NbCo3NiAg (Cc)

This crystal was derived from NbCo4Ag (F-43m) by replacing 25% of the Co by Ni in an ordered pattern, then rearranging the Ni and Co atoms into a pattern of space group Cc.

We optimised the atoms and lattice with plane-wave PBEsol, keeping the symmetry. We then ran the hybrid HSE06 on the result.

Computing times, on virtual CPUs of a shared AMD EPYC server
Method | k-points | One run
PBEsol | 8×8×8 | 3.1 min on 6 CPUs
r2SCAN | 8×8×8 | 1.9 min on 6 CPUs
HSE06 | 8×8×8 | 8.7 min on 16 CPUs
PBEsol+DMFT (w2dynamics) | 8×8×8 | not given
One run is the wall time to compute the 12-atom cell from scratch, at fixed geometry with those k-points, plus any analysis of its bands, orbitals and charges, which differs between methods. DMFT's k-points and times are for primitive cells, which can have fewer atoms, and one run covers its bands and all the iterations of its loop.

HSE06 tends to make a metal's bands too wide and its moments too large, so a GGA is often nearer to measurement. Bulk NbCo3NiAg (Cc order) was computed with parallel spins. At its relaxed geometry under PBEsol, one antiparallel start ends within 15 meV per magnetic atom, so the true order is left open. The k-mesh alone can make changes of about 3% in the density of states, so its trend here is hardly resolved.

The crystal is monoclinic (Cc). Its primitive cell in extended XYZ format, in Å:
12
Lattice="-0.0201 -3.3318 -3.3039 -3.3521 -3.3167 -0.0002 -3.2321 6.6191 -3.3835" pbc="T T T"
Co -2.456 2.442 -2.507
Co -2.486 -4.152 -2.467
Co -2.478 -2.516 -4.13
Co -4.092 2.452 -4.169
Co -4.094 0.789 -5.827
Co -4.147 -2.517 -2.483
Ni -5.768 0.789 -4.179
Ni -4.149 -4.175 -4.139
Nb -6.562 3.292 -3.381
Nb -3.291 -0.037 -3.341
Ag -4.963 -1.704 -4.99
Ag -1.645 -1.674 -1.646

At 0 K, the machine-learned potential MACE-MPA-0 finds no imaginary vibration in a supercell of 48 atoms. In PBEsol another ordering, of space group R3m, lies 3 meV/atom lower.

Property | Method and value
Formation energy (eV/atom) | PBEsol gives −0.047
Spin moment per atom (μB) | PBEsol gives 0.34, HSE06 gives 0.84
Volume per atom (Å³) | PBEsol gives 12.19

It has no band gap in PBEsol, and the states at the Fermi level are mainly Co d. It has none in HSE06 either. Dynamical mean-field theory (PBEsol+DMFT in w2dynamics; U = 7.3 eV and J = 0.88 eV on Co d; U = 3 eV and J = 0.48 eV on Nb d; U = 8.5 eV and J = 0.93 eV on Ni d) describes the paramagnet at 600 K. Such results depend on U and J. The paramagnet is a Fermi liquid. It has a mass enhancement of 1.7 and no large unscreened d moment.